Orthorhombic RuCo6 from first principles

The starting structure is that of RuAl6 (Cmcm), with Al replaced by Co.

How was it computed?
We optimised the atoms and lattice with plane-wave PBEsol in VASP, keeping the symmetry. We then ran r2SCAN (VASP) on the result. For comparison we relaxed it with the machine-learned potential PET-OMat-S.

Computing times, on virtual CPUs of a shared server
Method | k-points | One run
PBEsol (VASP) | 7×7×4 | 2.7 min on 12 CPUs
r2SCAN (VASP) | 7×7×4 | 8 min on 12 CPUs
PET-OMat-S | n/a | under 1 s on 1 CPU
One run is the wall time to compute the 14-atom cell from scratch, at fixed geometry with those k-points, plus any analysis of its bands, orbitals and charges, which differs between methods.

A machine-learned potential finds that this structure, once disturbed, distorts and gains at least 249 meV per atom. The density of states is a broadened average over interpolated bands, and can be 20% or more from the value at the Fermi level itself. The spins were started parallel, and another order may lie lower.

Where are the atoms?
The crystal is orthorhombic (Cmcm). Its primitive cell in extended XYZ format, in Å:
14
Lattice="3.5016 -2.8393 0 3.5016 2.8393 0 0 0 8.0403" pbc="T T T"
Co 2.109 0 0
Co 4.894 0 4.02
Co 4.894 0 0
Co 2.109 0 4.02
Co 3.502 -1.924 0.741
Co 3.502 1.924 4.761
Co 3.502 -1.924 3.279
Co 3.502 1.924 7.3
Co 5.752 -0.822 2.01
Co 1.251 0.822 6.03
Co 1.251 -0.822 2.01
Co 5.752 0.822 6.03
Ru 3.502 0.105 2.01
Ru 3.502 -0.105 6.03

What is known of its stability?
At 0 K, PET-OMat-S finds it unstable, with imaginary vibration at the zone centre (down to 72i cm⁻¹). In PBEsol it is unstable against its elements.

What does the calculation predict?
Property | Method and value
Formation energy (eV/atom) | PBEsol gives 0.360, PET-OMat-S gives 0.321
Spin moment per atom (μB) | PBEsol gives 1.27, r2SCAN gives 1.73
Volume per atom (Å³) | PBEsol gives 11.42, PET-OMat-S gives 12.02
Density of states within 0.4 eV of E_F (states/eV per atom) | PBEsol gives 1.45, r2SCAN gives 0.94

It has no band gap in PBEsol, and the states at the Fermi level are mainly Co d.